Relaxed structures: PbCd4Te5

In PbCd4Te5, every Te atom was replaced by S or Se. Each began in the structure of PbCd4Te5, and the atoms and the lattice relaxed within its symmetry.

PbCd4Te5 (C2/m), unstable to distortion according to a learned potential, relaxed in r2SCAN (our DFT code):
{"group": "C2/m", "cell": {"a": 14.462, "b": 4.373, "c": 10.675, "beta": 119.76}, "sites": [["Cd", "4i", 0.0945, 0.5, 0.3969], ["Cd", "4i", 0.2032, 0, 0.793], ["Pb", "2a", 0, 0, 0], ["Te", "2c", 0, 0, 0.5], ["Te", "4i", 0.1068, 0.5, 0.8917], ["Te", "4i", 0.2063, 0, 0.3118]]}

PbCd4Te5 (C2/m), unstable to distortion according to a learned potential, relaxed in PBEsol (our DFT code):
{"group": "C2/m", "cell": {"a": 14.244, "b": 4.314, "c": 10.52, "beta": 119.66}, "sites": [["Cd", "4i", 0.0937, 0.5, 0.3955], ["Cd", "4i", 0.2042, 0, 0.793], ["Pb", "2a", 0, 0, 0], ["Te", "2c", 0, 0, 0.5], ["Te", "4i", 0.1082, 0.5, 0.8929], ["Te", "4i", 0.2059, 0, 0.3125]]}

PbCd4Te5 (C2/m), unstable to distortion according to a learned potential, relaxed in LDA (SIESTA):
{"group": "C2/m", "cell": {"a": 14.058, "b": 4.253, "c": 10.39, "beta": 119.63}, "sites": [["Cd", "4i", 0.0927, 0.5, 0.3934], ["Cd", "4i", 0.2062, 0, 0.7933], ["Pb", "2a", 0, 0, 0], ["Te", "2c", 0, 0, 0.5], ["Te", "4i", 0.1102, 0.5, 0.8919], ["Te", "4i", 0.2064, 0, 0.3151]]}

PbCd4S5 (C2/m), relaxed in LDA (SIESTA):
{"group": "C2/m", "cell": {"a": 12.742, "b": 3.859, "c": 9.42, "beta": 119.62}, "sites": [["Cd", "4i", 0.094, 0.5, 0.3969], ["Cd", "4i", 0.2043, 0, 0.793], ["Pb", "2a", 0, 0, 0], ["S", "2c", 0, 0, 0.5], ["S", "4i", 0.1105, 0.5, 0.8881], ["S", "4i", 0.2084, 0, 0.317]]}

PbCd4Se5 (C2/m), relaxed in PBEsol (our DFT code):
{"group": "C2/m", "cell": {"a": 13.391, "b": 4.055, "c": 9.897, "beta": 119.69}, "sites": [["Cd", "4i", 0.0948, 0.5, 0.3978], ["Cd", "4i", 0.2029, 0, 0.7928], ["Pb", "2a", 0, 0, 0], ["Se", "2c", 0, 0, 0.5], ["Se", "4i", 0.1084, 0.5, 0.89], ["Se", "4i", 0.2073, 0, 0.314]]}

PbCd4Se5 (C2/m), relaxed in LDA (SIESTA):
{"group": "C2/m", "cell": {"a": 13.233, "b": 4.017, "c": 9.779, "beta": 119.62}, "sites": [["Cd", "4i", 0.0927, 0.5, 0.394], ["Cd", "4i", 0.206, 0, 0.7934], ["Pb", "2a", 0, 0, 0], ["Se", "2c", 0, 0, 0.5], ["Se", "4i", 0.1112, 0.5, 0.8894], ["Se", "4i", 0.2085, 0, 0.3179]]}
